Relaxed structures from a DFT study of interstitial Na in Nb2O5 (C2/c)

They can include metastable forms and reference structures, such as a clean host or a free molecule. Learned potentials proposed many of the starting structures, and made any amorphous part.

A periodic cell (NaNb20O50, charge +1), relaxed in r2SCAN:
71
Lattice="6.3972 -7.3394 0.0298 -7.8231 -2.4465 5.3619 -4.9713 -7.3394 -5.4214" pbc="T T T"
Nb -0.694 -13.466 -4.104
Nb -3.599 -11.076 -4.116
O -5.336 -6.916 -4.108
Nb -3.565 -6.167 -4.09
O -1.729 -15.017 -3.41
O -1.761 -10.147 -3.443
O 2.097 -11.968 -2.907
O -4.278 -9.521 -2.944
O -0.712 -12.506 -2.568
O -7.125 -10.048 -2.568
O -0.721 -7.616 -2.508
O -3.28 -11.871 -2.08
O 3.148 -9.419 -2.021
O -3.246 -6.972 -2.046
Nb -1.521 -10.951 -1.482
Nb -4.28 -13.406 -1.358
O -6.048 -12.647 -1.374
Nb 2.162 -10.966 -1.396
Nb -7.826 -8.529 -1.374
Nb -4.267 -8.523 -1.423
O -6.045 -7.795 -1.391
Nb -1.441 -6.068 -1.371
Nb 2.125 -6.06 -1.379
O 0.341 -5.329 -1.383
O 0.313 -10.336 -1.283
O -2.475 -14.33 -0.723
O -8.837 -11.855 -0.714
O -2.443 -9.399 -0.734
O 3.939 -6.971 -0.712
O -2.484 -4.509 -0.737
O -4.971 -10.08 -0.259
O -4.999 -14.974 -0.239
O 1.411 -7.605 -0.244
O -4.938 -5.197 -0.166
O 1.392 -2.716 -0.194
O -7.808 -14.385 0.136
O -1.567 -11.974 0.065
O -7.812 -9.497 0.17
O -1.463 -7.022 0.174
O -1.476 -2.16 0.151
O -10.344 -10.149 0.644
O -3.958 -7.755 0.643
O -3.99 -12.61 0.665
O 2.437 -5.256 0.666
O -4.037 -2.796 0.678
Na 0.146 -11.093 0.887
O -6.755 -11.779 1.342
Nb -8.528 -11.047 1.316
Nb -4.973 -11.028 1.292
Nb -2.148 -8.574 1.338
O -6.762 -6.831 1.288
Nb -4.924 -6.253 1.341
Nb -8.579 -6.18 1.283
O -0.413 -4.44 1.295
Nb -2.186 -3.693 1.32
O -0.334 -9.167 1.401
Nb 1.504 -8.462 1.35
O -9.588 -7.704 1.947
O -3.155 -10.144 1.961
O -3.168 -5.254 1.99
O -5.687 -9.482 2.439
O 0.696 -7.001 2.498
O -5.643 -4.693 2.59
O -8.536 -5.138 2.784
O -2.153 -7.584 2.863
O -4.643 -6.984 3.363
O -4.658 -2.076 3.368
Nb -2.852 -10.954 4.011
O -1.064 -10.241 4.013
Nb -2.846 -6.04 4.03
Nb -5.665 -3.601 4.065

A periodic cell (NaNb20O50, charge -1), relaxed in r2SCAN:
71
Lattice="6.3972 -7.3394 0.0298 -7.8231 -2.4465 5.3619 -4.9713 -7.3394 -5.4214" pbc="T T T"
Nb -3.602 -11.036 -4.072
Nb -3.52 -6.13 -4.078
Nb -0.687 -13.483 -4.011
O -5.311 -6.865 -4.049
O -1.763 -15.034 -3.409
O -1.797 -10.19 -3.395
O 2.164 -11.92 -2.911
O -4.303 -9.522 -2.906
O -7.11 -10.046 -2.592
O -0.773 -7.629 -2.607
O -0.703 -12.496 -2.474
O -3.253 -11.862 -2.032
O 3.205 -9.407 -1.997
O -3.238 -6.957 -2.04
Nb -7.86 -8.488 -1.469
O 0.368 -5.42 -1.45
Nb -4.269 -13.407 -1.404
O -6.061 -12.68 -1.387
Nb -1.442 -10.923 -1.382
Nb 2.136 -10.938 -1.363
O 0.353 -10.216 -1.367
Nb -4.279 -8.512 -1.37
O -6.077 -7.79 -1.364
Nb -1.477 -6.097 -1.354
Nb 2.193 -6.017 -1.218
O -8.909 -11.904 -0.757
O -2.47 -14.299 -0.721
O -2.477 -9.38 -0.709
O -2.447 -4.511 -0.717
O 3.968 -6.957 -0.615
O -4.946 -5.147 -0.257
O -4.981 -14.946 -0.233
O -5.004 -10.003 -0.164
O 1.406 -7.614 -0.191
O 1.385 -2.738 -0.204
O -7.894 -9.591 0.02
O -7.83 -14.381 0.181
O -1.471 -11.854 0.188
O -1.416 -7.054 0.185
O -1.407 -2.152 0.192
O -3.974 -12.57 0.644
O -10.383 -10.159 0.605
O -3.944 -2.803 0.642
O -3.959 -7.681 0.66
O 2.46 -5.248 0.726
Nb -8.614 -11.142 1.233
O -6.778 -6.692 1.209
O -6.782 -11.718 1.32
O -0.38 -9.336 1.33
Nb -2.164 -8.61 1.33
Nb 1.398 -8.615 1.33
Nb -4.949 -6.101 1.298
Nb -8.614 -6.015 1.286
O -0.382 -4.482 1.325
Nb -2.152 -3.714 1.311
Nb -4.983 -11.022 1.365
Na -7.272 -8.62 1.741
O -9.514 -7.689 1.922
O -3.143 -10.146 1.998
O -3.179 -5.236 1.996
O 0.689 -7.06 2.488
O -5.706 -4.585 2.458
O -5.585 -9.516 2.585
O -2.153 -7.609 2.873
O -8.521 -5.147 2.878
O -4.672 -6.951 3.343
O -4.692 -2.081 3.32
O -1.08 -10.211 4.042
Nb -2.852 -6.097 4.03
Nb -5.707 -3.614 3.999
Nb -2.858 -10.944 4.058

A periodic cell (NaNb20O50, atomic moments summing to 0.9 μB), relaxed in r2SCAN:
71
Lattice="6.3972 -7.3394 0.0298 -7.8231 -2.4465 5.3619 -4.9713 -7.3394 -5.4214" pbc="T T T"
Nb -3.605 -11.038 -4.071
Nb -3.52 -6.128 -4.083
Nb -0.685 -13.483 -4.014
O -5.311 -6.866 -4.048
O -1.757 -15.028 -3.415
O -1.79 -10.192 -3.399
O 2.165 -11.922 -2.909
O -4.3 -9.52 -2.901
O -7.11 -10.042 -2.592
O -0.773 -7.63 -2.61
O -0.704 -12.495 -2.48
O -3.253 -11.863 -2.028
O 3.196 -9.409 -1.993
O -3.242 -6.958 -2.036
Nb -7.863 -8.488 -1.467
O 0.373 -5.424 -1.45
Nb -4.27 -13.406 -1.408
O -6.059 -12.673 -1.386
Nb -1.44 -10.924 -1.379
Nb 2.136 -10.94 -1.365
O 0.352 -10.214 -1.368
Nb -4.279 -8.506 -1.372
O -6.077 -7.789 -1.364
Nb -1.476 -6.095 -1.352
Nb 2.196 -6.018 -1.219
O -8.9 -11.902 -0.76
O -2.469 -14.297 -0.727
O -2.476 -9.385 -0.717
O -2.444 -4.513 -0.721
O 3.973 -6.958 -0.619
O -4.949 -5.146 -0.254
O -4.982 -14.947 -0.235
O -5.006 -10.003 -0.164
O 1.409 -7.615 -0.187
O 1.388 -2.735 -0.196
O -7.9 -9.585 0.017
O -7.831 -14.381 0.174
O -1.467 -11.857 0.187
O -1.421 -7.055 0.183
O -1.407 -2.153 0.191
O -10.384 -10.158 0.612
O -3.948 -2.802 0.646
O -3.978 -12.572 0.651
O -3.966 -7.679 0.666
O 2.451 -5.246 0.73
Nb -8.618 -11.145 1.238
O -6.779 -6.697 1.216
O -6.782 -11.717 1.319
O -0.382 -9.334 1.324
Nb -2.167 -8.61 1.331
Nb 1.397 -8.616 1.331
Nb -4.951 -6.097 1.301
Nb -8.615 -6.018 1.288
O -0.383 -4.481 1.322
Nb -2.154 -3.709 1.314
Nb -4.983 -11.022 1.36
Na -7.264 -8.63 1.738
O -9.51 -7.689 1.916
O -3.141 -10.149 1.992
O -3.176 -5.235 1.993
O 0.687 -7.06 2.488
O -5.706 -4.585 2.461
O -5.578 -9.518 2.589
O -2.153 -7.609 2.87
O -8.523 -5.149 2.877
O -4.693 -2.082 3.324
O -4.674 -6.95 3.35
O -1.08 -10.209 4.041
Nb -2.849 -6.094 4.028
Nb -5.707 -3.613 4
Nb -2.856 -10.948 4.059

A periodic cell (NaNb20O50, charge +1), relaxed in r2SCAN:
71
Lattice="6.3972 -7.3394 0.0298 -7.8231 -2.4465 5.3619 -4.9713 -7.3394 -5.4214" pbc="T T T"
Nb -0.71 -13.461 -4.085
Nb -3.568 -10.997 -4.096
O -5.341 -6.877 -4.097
Nb -3.567 -6.147 -4.091
O -1.707 -14.996 -3.355
O -1.761 -10.113 -3.417
O 2.131 -11.941 -2.891
O -4.267 -9.477 -2.906
O -0.799 -7.495 -2.656
O -0.723 -12.522 -2.524
O -7.11 -10.006 -2.528
O -3.265 -11.849 -2.038
O 3.133 -9.386 -1.977
O -3.26 -6.931 -2.043
O -6.052 -12.609 -1.366
Nb -1.521 -11.055 -1.375
Nb 2.138 -10.964 -1.361
O 0.316 -10.374 -1.41
Nb -4.234 -8.49 -1.372
Nb -7.788 -8.449 -1.356
Nb -1.495 -5.946 -1.399
Nb -4.293 -13.394 -1.34
O -6.007 -7.744 -1.343
Nb 2.166 -5.998 -1.327
O 0.341 -5.362 -1.347
Na -0.075 -8.42 -0.965
O -8.868 -11.829 -0.759
O -2.462 -14.272 -0.688
O -2.391 -9.393 -0.734
O 3.975 -6.915 -0.687
O -2.461 -4.444 -0.695
O -5.013 -14.927 -0.222
O -4.952 -10.026 -0.199
O -4.956 -5.17 -0.227
O 1.391 -2.69 -0.221
O 1.561 -7.528 -0.059
O -7.811 -9.474 0.14
O -1.465 -7.012 0.099
O -7.812 -14.342 0.151
O -1.445 -11.925 0.216
O -1.444 -2.108 0.204
O -10.381 -10.12 0.593
O -3.967 -12.556 0.69
O -3.93 -7.679 0.678
O 2.46 -5.187 0.698
O -3.97 -2.786 0.683
Nb -8.581 -11.04 1.232
O -0.326 -9.204 1.246
O -6.784 -11.73 1.339
Nb -4.99 -11.017 1.33
O -6.761 -6.862 1.328
Nb -8.542 -6.129 1.325
Nb -4.975 -6.126 1.317
O -0.374 -4.394 1.335
Nb -2.17 -8.568 1.359
Nb -2.154 -3.662 1.371
Nb 1.503 -8.577 1.47
O -9.604 -7.649 1.943
O -3.175 -10.105 1.993
O -3.173 -5.214 1.991
O -5.698 -4.579 2.456
O -5.717 -9.511 2.55
O 0.687 -7.028 2.553
O -2.114 -7.557 2.867
O -8.556 -5.149 2.865
O -4.649 -6.932 3.357
O -4.657 -2.045 3.391
Nb -2.874 -10.944 4.046
O -1.09 -10.194 3.987
Nb -2.846 -6.027 4.031
Nb -5.718 -3.592 3.992

A periodic cell (NaNb20O50, charge -1), relaxed in r2SCAN:
71
Lattice="6.3972 -7.3394 0.0298 -7.8231 -2.4465 5.3619 -4.9713 -7.3394 -5.4214" pbc="T T T"
O -5.342 -6.902 -4.07
Nb -3.58 -6.152 -4.055
Nb -0.733 -13.496 -3.996
Nb -3.502 -11.098 -3.902
O -1.747 -15.047 -3.378
O -1.699 -10.16 -3.308
O 2.114 -11.983 -2.855
O -4.283 -9.544 -2.813
O -7.068 -10.042 -2.557
O -0.697 -12.51 -2.466
O -0.722 -7.67 -2.482
O -3.209 -11.889 -1.975
O 3.108 -9.434 -1.991
O -3.264 -7.013 -2.021
Nb -4.306 -13.441 -1.385
O -6.064 -12.691 -1.403
Nb -7.814 -8.556 -1.373
O -6.056 -7.756 -1.354
Nb -1.4 -10.95 -1.293
Nb 2.148 -10.99 -1.309
O 0.372 -10.233 -1.293
Nb -4.299 -8.524 -1.3
Nb -1.501 -6.181 -1.338
Nb 2.159 -6.163 -1.321
O 0.328 -5.548 -1.301
Na 0.204 -3.51 -1.199
O -2.485 -14.339 -0.706
O -8.807 -11.857 -0.691
O -2.448 -4.564 -0.699
O -2.472 -9.439 -0.646
O 3.932 -6.974 -0.623
O -5.001 -14.981 -0.229
O -5.027 -10.079 -0.191
O 1.441 -7.688 -0.173
O -4.997 -5.175 -0.154
O 1.569 -2.647 0.029
O -1.406 -2.256 0.068
O -7.834 -14.403 0.191
O -1.399 -11.989 0.198
O -7.8 -9.506 0.181
O -1.469 -7.084 0.247
O -3.995 -12.617 0.62
O -10.303 -10.112 0.681
O -3.972 -7.718 0.704
O 2.444 -5.282 0.738
O -3.93 -2.842 0.687
Nb -8.592 -6.229 1.212
O -6.77 -11.821 1.334
Nb -8.541 -11.081 1.33
Nb -4.995 -11.095 1.324
O -0.326 -4.423 1.297
Nb -2.147 -3.724 1.343
O -0.376 -9.364 1.375
Nb -2.151 -8.626 1.374
Nb 1.42 -8.639 1.383
O -6.8 -6.877 1.436
Nb -4.985 -6.159 1.382
O -3.255 -10.136 2.004
O -9.589 -7.726 2
O -3.198 -5.256 2.031
O -5.727 -9.542 2.485
O 0.687 -7.087 2.495
O -5.732 -4.696 2.638
O -8.684 -5.086 2.672
O -2.152 -7.652 2.93
O -4.679 -7.004 3.419
O -4.625 -2.087 3.365
Nb -2.914 -10.92 3.983
O -1.076 -10.342 4.074
Nb -2.883 -6.107 4.057
Nb -5.64 -3.591 4.112

A periodic cell (NaNb48O120, charge +1), relaxed in r2SCAN:
169
Lattice="-12.7944 0 -0.0595 -3.5454 7.3394 -10.813 -3.5454 -7.3394 -10.813" pbc="T T T"
O -17.417 -0.361 -20.98
O -7.422 0.411 -20.27
O -10.242 -0.371 -19.629
O -12.767 0.296 -19.153
O -15.613 -0.282 -18.767
O -18.139 0.363 -18.282
O -11.743 -2.059 -18.243
Nb -9.943 -1.179 -17.57
Nb -6.381 -1.169 -17.572
O -8.161 -0.438 -17.569
Nb -12.777 1.244 -17.593
Nb -16.331 1.252 -17.606
O -14.551 1.998 -17.611
O -17.38 -2.069 -16.957
O -17.36 2.801 -16.97
O -10.97 0.353 -16.922
O -13.512 -0.289 -16.47
O -7.096 -2.723 -16.413
O -7.09 2.161 -16.427
O -16.333 0.283 -16.065
O -9.931 -2.176 -16.046
O -9.909 2.709 -16.039
O -12.468 -2.802 -15.557
O -12.455 2.078 -15.559
O -6.069 -0.356 -15.525
O -8.865 -4.458 -14.887
Nb -10.646 -3.733 -14.901
Nb -7.08 -3.729 -14.894
O -15.302 -2.001 -14.933
Nb -17.086 -1.256 -14.908
Nb -13.533 -1.276 -14.931
O -8.876 0.446 -14.862
Nb -10.652 1.197 -14.895
Nb -7.096 1.198 -14.885
O -15.269 2.885 -14.91
Nb -17.049 3.621 -14.924
Nb -13.485 3.612 -14.889
O -11.696 -0.371 -14.266
O -5.301 -2.809 -14.203
O -5.285 2.082 -14.207
O -11.667 4.526 -14.23
O -14.22 -4.63 -13.758
O -14.203 0.285 -13.765
O -7.828 -2.189 -13.721
O -7.798 2.748 -13.738
O -14.198 5.169 -13.742
O -17.054 -5.178 -13.385
O -10.664 -2.744 -13.377
O -17.064 -0.279 -13.371
O -17.035 4.617 -13.397
O -10.657 2.154 -13.342
O -13.229 -2.097 -12.914
O -13.175 2.815 -12.856
O -6.778 -4.541 -12.834
O -6.799 0.36 -12.833
O -6.755 5.274 -12.846
Nb -11.462 -1.165 -12.314
Nb -11.36 -6.08 -12.194
Nb -7.793 -6.101 -12.203
O -9.572 -5.357 -12.189
Nb -14.227 -3.655 -12.216
Nb -4.989 -3.649 -12.16
O -16.002 -2.915 -12.228
Nb -7.771 -1.203 -12.202
Nb -14.2 1.269 -12.222
Nb -4.979 1.281 -12.162
O -15.989 1.992 -12.213
Nb -11.362 3.729 -12.197
Nb -7.784 3.747 -12.21
O -9.577 4.456 -12.201
Nb -14.181 6.162 -12.218
Nb -4.946 6.173 -12.184
O -9.624 -0.565 -12.105
O -12.419 -4.553 -11.559
O -12.391 0.389 -11.558
O -6.01 -2.082 -11.509
O -5.991 2.831 -11.526
O -12.385 5.27 -11.544
O -14.934 -5.196 -11.064
O -14.907 -0.277 -11.063
O -8.503 2.204 -11.056
O -14.918 4.633 -11.049
O -8.509 7.042 -11.039
O -8.469 -2.758 -10.931
O -11.509 -2.196 -10.768
O -11.356 -7.05 -10.649
O -4.973 -4.63 -10.625
O -5.022 0.293 -10.625
O -11.379 2.772 -10.649
O -4.945 5.187 -10.637
O -13.937 -2.835 -10.176
O -13.894 2.105 -10.171
O -7.47 -5.329 -10.137
O -7.573 -0.351 -10.098
O -7.474 4.546 -10.145
Na -9.794 -1.304 -9.916
Nb -14.9 -6.171 -9.519
Nb -5.648 -6.192 -9.455
O -10.294 -4.395 -9.507
Nb -12.113 -3.736 -9.528
O -3.918 -1.955 -9.464
Nb -14.912 -1.263 -9.526
Nb -5.711 -1.252 -9.457
Nb -12.117 1.243 -9.486
Nb -8.437 1.33 -9.469
O -3.892 2.91 -9.463
Nb -14.907 3.658 -9.511
Nb -5.651 3.68 -9.48
O -10.288 5.354 -9.489
Nb -12.071 6.079 -9.495
Nb -8.503 6.078 -9.49
Nb -8.447 -3.834 -9.431
O -10.281 0.652 -9.426
O -13.087 -0.35 -8.868
O -13.105 -5.27 -8.848
O -6.675 -2.835 -8.794
O -6.678 2.119 -8.806
O -13.107 4.546 -8.84
O -2.829 -4.618 -8.31
O -2.818 0.29 -8.308
O -9.205 2.818 -8.325
O -2.844 5.188 -8.297
O -9.151 -2.268 -8.181
O -12.065 -2.697 -8.026
O -5.651 -5.19 -7.933
O -5.692 -0.275 -7.919
O -12.104 2.194 -7.935
O -5.664 4.629 -7.929
O -14.584 -2.086 -7.488
O -14.605 2.83 -7.462
O -8.158 -4.572 -7.423
O -8.196 0.377 -7.413
Nb -6.362 -3.632 -6.76
Nb -2.8 -3.634 -6.776
O -4.588 -2.906 -6.754
Nb -12.783 -1.18 -6.814
O -10.981 -0.481 -6.816
Nb -2.819 1.272 -6.772
O -4.606 1.986 -6.761
Nb -12.807 3.735 -6.783
Nb -9.231 3.754 -6.759
O -11.017 4.462 -6.778
Nb -9.183 -1.168 -6.71
Nb -6.395 1.263 -6.741
O -13.8 0.364 -6.159
O -7.377 -2.1 -6.078
O -7.419 2.816 -6.119
O -9.941 -2.719 -5.586
O -3.531 -0.286 -5.621
O -9.933 2.166 -5.634
O -12.778 -2.184 -5.293
O -12.79 2.741 -5.252
O -6.379 0.282 -5.208
O -2.501 -2.814 -4.727
O -8.894 -0.373 -4.724
O -2.511 2.077 -4.722
O -5.297 -2.003 -4.056
Nb -3.514 -1.266 -4.087
O -11.712 0.447 -4.113
Nb -13.492 1.184 -4.114
Nb -9.929 1.186 -4.095
Nb -7.078 -1.282 -4.05
O -1.722 -0.364 -3.406
O -8.133 2.073 -3.428
O -4.251 0.28 -2.933
O -7.091 -0.288 -2.519
O -9.616 0.359 -2.057
O -12.421 -0.437 -1.418
O -2.432 0.356 -0.712

A periodic cell (NaNb48O120, atomic moments summing to 0.9 μB), relaxed in r2SCAN:
169
Lattice="-12.7944 0 -0.0595 -3.5454 7.3394 -10.813 -3.5454 -7.3394 -10.813" pbc="T T T"
O -17.458 -0.378 -21.008
O -7.433 0.494 -20.277
Na -14.344 1.138 -19.878
O -10.201 -0.385 -19.62
O -12.63 0.258 -19.033
O -15.679 -0.304 -18.867
O -18.138 0.372 -18.299
O -11.723 -2.104 -18.243
O -14.519 1.889 -17.697
Nb -9.913 -1.198 -17.58
Nb -6.351 -1.191 -17.585
O -8.138 -0.468 -17.574
Nb -16.361 1.241 -17.609
Nb -12.679 1.297 -17.481
O -17.363 -2.091 -16.966
O -17.357 2.811 -16.968
O -10.923 0.349 -16.884
O -7.09 -2.725 -16.412
O -13.482 -0.285 -16.422
O -7.084 2.174 -16.431
O -16.316 0.258 -16.084
O -9.926 -2.18 -16.038
O -9.933 2.729 -16.039
O -12.465 -2.814 -15.559
O -6.044 -0.356 -15.54
O -12.438 2.085 -15.528
O -8.882 -4.442 -14.87
Nb -10.663 -3.702 -14.89
Nb -7.099 -3.704 -14.875
O -15.276 -2.006 -14.912
Nb -17.059 -1.275 -14.91
Nb -13.494 -1.278 -14.901
O -8.84 0.449 -14.868
Nb -10.612 1.175 -14.87
Nb -7.058 1.195 -14.895
O -15.268 2.895 -14.943
Nb -17.05 3.641 -14.925
Nb -13.495 3.648 -14.908
O -5.292 -2.811 -14.205
O -11.674 -0.354 -14.241
O -5.272 2.089 -14.218
O -11.685 4.529 -14.241
O -14.219 -4.608 -13.778
O -14.207 0.279 -13.755
O -14.226 5.163 -13.762
O -7.806 -2.149 -13.73
O -7.798 2.732 -13.727
O -17.062 -5.173 -13.366
O -17.045 -0.275 -13.386
O -17.059 4.617 -13.384
O -10.66 -2.723 -13.35
O -10.633 2.165 -13.332
O -13.175 -2.075 -12.867
O -13.172 2.809 -12.878
O -6.792 -4.525 -12.824
O -6.759 0.379 -12.843
O -6.787 5.258 -12.83
Nb -11.411 -6.056 -12.274
Nb -7.814 -6.071 -12.171
O -9.614 -5.366 -12.167
Nb -14.205 -3.628 -12.242
Nb -4.985 -3.62 -12.153
O -15.99 -2.901 -12.225
Nb -7.79 -1.153 -12.202
Nb -11.366 -1.14 -12.225
O -9.58 -0.427 -12.205
Nb -14.195 1.276 -12.23
Nb -4.965 1.281 -12.168
O -15.979 2.012 -12.233
Nb -11.362 3.698 -12.204
Nb -7.807 3.711 -12.188
O -9.589 4.451 -12.187
Nb -14.232 6.163 -12.226
Nb -4.999 6.155 -12.153
O -12.399 -4.514 -11.568
O -12.395 0.39 -11.559
O -12.443 5.218 -11.568
O -5.992 -2.061 -11.52
O -6.002 2.81 -11.522
O -14.904 -5.161 -11.066
O -14.928 -0.26 -11.058
O -14.945 4.607 -11.056
O -8.492 -2.694 -11.046
O -8.528 2.172 -11.028
O -8.531 7.098 -10.96
O -11.44 -7.153 -10.801
O -11.388 -2.078 -10.66
O -4.979 -4.601 -10.62
O -4.958 0.298 -10.631
O -11.373 2.745 -10.646
O -4.968 5.168 -10.622
O -13.914 -2.775 -10.182
O -13.897 2.081 -10.176
O -7.505 -5.237 -10.119
O -7.488 -0.344 -10.147
O -7.483 4.525 -10.142
O -10.312 -4.248 -9.559
Nb -12.156 5.956 -9.561
Nb -5.689 -6.156 -9.459
Nb -14.89 -6.145 -9.529
Nb -12.153 -3.57 -9.517
Nb -8.479 -3.65 -9.496
O -3.909 -1.98 -9.464
Nb -14.941 -1.216 -9.51
Nb -5.688 -1.233 -9.473
O -10.307 0.465 -9.497
Nb -12.092 1.191 -9.498
Nb -8.523 1.19 -9.491
O -3.925 2.872 -9.47
Nb -14.95 3.603 -9.533
Nb -5.705 3.624 -9.467
O -10.308 5.409 -9.477
Nb -8.492 6.064 -9.449
O -13.029 -5.237 -8.886
O -6.7 -2.783 -8.815
O -13.119 -0.347 -8.845
O -6.726 2.086 -8.814
O -13.13 4.463 -8.842
O -2.784 -4.596 -8.308
O -9.218 -2.121 -8.34
O -2.857 0.3 -8.295
O -9.243 2.741 -8.339
O -2.831 5.164 -8.308
O -5.685 -5.166 -7.922
O -12.084 -2.692 -7.932
O -5.679 -0.26 -7.933
O -12.085 2.155 -7.95
O -5.667 4.593 -7.922
O -14.598 -2.058 -7.474
O -14.617 2.805 -7.465
O -8.203 -4.499 -7.438
O -8.212 0.378 -7.444
Nb -6.388 -3.621 -6.764
Nb -2.809 -3.614 -6.768
O -4.604 -2.903 -6.773
Nb -9.232 -1.165 -6.791
Nb -12.811 -1.144 -6.783
O -11.018 -0.437 -6.791
Nb -6.414 1.275 -6.768
O -4.629 2.011 -6.755
Nb -12.802 3.693 -6.786
Nb -9.233 3.714 -6.795
O -11.024 4.436 -6.801
Nb -2.852 1.283 -6.748
O -7.423 -2.074 -6.128
O -13.842 0.383 -6.14
O -7.436 2.812 -6.115
O -9.963 2.164 -5.654
O -9.94 -2.732 -5.648
O -3.562 -0.271 -5.593
O -12.795 -2.145 -5.258
O -6.4 0.281 -5.244
O -12.802 2.725 -5.245
O -8.929 -0.363 -4.755
O -2.516 -2.802 -4.719
O -2.533 2.086 -4.706
O -5.33 -2.001 -4.077
Nb -7.116 -1.277 -4.096
Nb -3.55 -1.266 -4.065
O -11.751 0.446 -4.114
Nb -13.534 1.184 -4.086
Nb -9.971 1.173 -4.124
O -1.758 -0.359 -3.387
O -8.158 2.079 -3.448
O -4.274 0.27 -2.884
O -7.112 -0.27 -2.583
O -9.672 0.355 -2.094
O -12.463 -0.452 -1.418
O -2.471 0.364 -0.685

A periodic cell (NaNb20O50, charge +1), relaxed in HSE06:
71
Lattice="6.3972 -7.3394 0.0298 -7.8231 -2.4465 5.3619 -4.9713 -7.3394 -5.4214" pbc="T T T"
Nb -0.714 -13.463 -4.121
Nb -3.58 -11.065 -4.094
O -5.335 -6.803 -4.108
Nb -3.548 -6.155 -4.078
O -1.741 -14.995 -3.416
O -1.744 -10.122 -3.419
O -4.242 -9.532 -2.873
O 2.138 -11.976 -2.841
O -0.752 -12.491 -2.641
O -7.163 -10.037 -2.638
O -0.759 -7.599 -2.582
O -3.272 -11.89 -2.079
O -3.254 -7 -2.052
O 3.141 -9.453 -2.026
Nb -1.521 -10.96 -1.484
O -6.048 -12.763 -1.377
Nb 2.176 -10.976 -1.378
Nb -7.843 -8.539 -1.392
Nb -4.25 -8.532 -1.405
O -6.047 -7.902 -1.391
Nb -1.454 -6.077 -1.391
Nb 2.141 -6.071 -1.364
O 0.343 -5.437 -1.381
Nb -4.259 -13.408 -1.348
O 0.317 -10.422 -1.296
O -2.465 -14.356 -0.717
O -8.833 -11.884 -0.709
O -2.439 -9.433 -0.733
O 3.947 -7 -0.709
O -2.483 -4.537 -0.735
O -4.956 -14.954 -0.169
O -4.936 -10.066 -0.186
O 1.453 -7.586 -0.171
O -4.912 -5.176 -0.093
O 1.435 -2.702 -0.119
O -1.577 -11.985 0.014
O -7.851 -14.405 0.065
O -7.853 -9.513 0.096
O -1.495 -7.039 0.101
O -1.506 -2.177 0.083
O -10.353 -10.124 0.632
O -3.963 -7.715 0.645
O -3.986 -12.579 0.654
O 2.428 -5.225 0.659
O -4.037 -2.767 0.676
Na 0.114 -11.074 0.918
O -6.756 -11.673 1.329
Nb -8.541 -11.041 1.3
Nb -4.957 -11.024 1.308
Nb -2.163 -8.563 1.322
O -6.758 -6.728 1.293
Nb -8.586 -6.169 1.267
O -0.405 -4.339 1.301
Nb -2.195 -3.691 1.307
O -0.345 -9.101 1.376
Nb 1.507 -8.467 1.366
Nb -4.917 -6.234 1.359
O -9.578 -7.671 1.949
O -3.146 -10.113 1.965
O -3.163 -5.228 1.997
O -5.649 -9.499 2.509
O 0.739 -7.024 2.57
O -5.618 -4.682 2.638
O -8.576 -5.128 2.718
O -2.193 -7.572 2.793
O -4.657 -7.007 3.352
O -4.67 -2.107 3.369
Nb -2.867 -10.966 3.999
O -1.066 -10.345 4.014
Nb -2.863 -6.05 4.017
Nb -5.656 -3.612 4.079

A periodic cell (NaNb20O50, net moment 1 μB), relaxed in HSE06:
71
Lattice="6.3972 -7.3394 0.0298 -7.8231 -2.4465 5.3619 -4.9713 -7.3394 -5.4214" pbc="T T T"
Nb -3.585 -11.032 -4.054
O -5.32 -6.764 -4.053
Nb -3.51 -6.125 -4.064
Nb -0.705 -13.479 -4.041
O -1.744 -15.004 -3.404
O -1.78 -10.158 -3.394
O 2.198 -11.943 -2.838
O -4.259 -9.532 -2.833
O -7.151 -10.03 -2.664
O -0.805 -7.607 -2.671
O -0.745 -12.483 -2.564
O -3.261 -11.894 -2.033
O 3.185 -9.434 -1.996
O -3.252 -6.989 -2.031
Nb -7.869 -8.5 -1.478
Nb -4.251 -13.416 -1.385
O -6.059 -12.78 -1.383
Nb -1.448 -10.934 -1.397
O 0.353 -10.323 -1.369
Nb -4.263 -8.523 -1.352
O -6.078 -7.891 -1.368
Nb -1.484 -6.103 -1.376
O 0.381 -5.512 -1.434
Nb 2.153 -10.956 -1.348
Nb 2.2 -6.036 -1.222
O -8.886 -11.918 -0.751
O -2.455 -14.328 -0.733
O -2.465 -9.414 -0.714
O -2.442 -4.543 -0.714
O 3.97 -6.984 -0.622
O -4.943 -14.936 -0.16
O -4.92 -5.131 -0.18
O -4.963 -9.991 -0.098
O 1.446 -7.599 -0.11
O 1.426 -2.716 -0.118
O -7.924 -9.575 -0.03
O -7.867 -14.398 0.098
O -1.494 -11.886 0.11
O -1.461 -7.064 0.112
O -1.451 -2.167 0.115
O -10.386 -10.128 0.609
O -3.963 -2.773 0.645
O -3.966 -12.548 0.654
O -3.977 -7.649 0.665
O 2.438 -5.224 0.709
Nb -8.624 -11.126 1.226
O -6.773 -6.639 1.243
O -6.791 -11.607 1.315
O -0.382 -9.231 1.324
Nb -2.181 -8.594 1.318
Nb -4.946 -6.09 1.319
Nb -8.621 -6.016 1.266
O -0.383 -4.367 1.327
Nb -2.174 -3.7 1.294
Nb -4.972 -11.012 1.379
Nb 1.405 -8.605 1.353
Na -7.237 -8.622 1.712
O -9.51 -7.658 1.918
O -3.129 -10.11 1.992
O -3.176 -5.209 1.993
O -5.671 -4.603 2.537
O -5.563 -9.533 2.635
O 0.723 -7.071 2.562
O -2.191 -7.589 2.804
O -8.567 -5.129 2.8
O -4.7 -2.104 3.322
O -4.682 -6.981 3.356
Nb -2.876 -10.956 4.037
O -1.08 -10.318 4.041
Nb -2.866 -6.1 4.012
Nb -5.692 -3.617 4.019
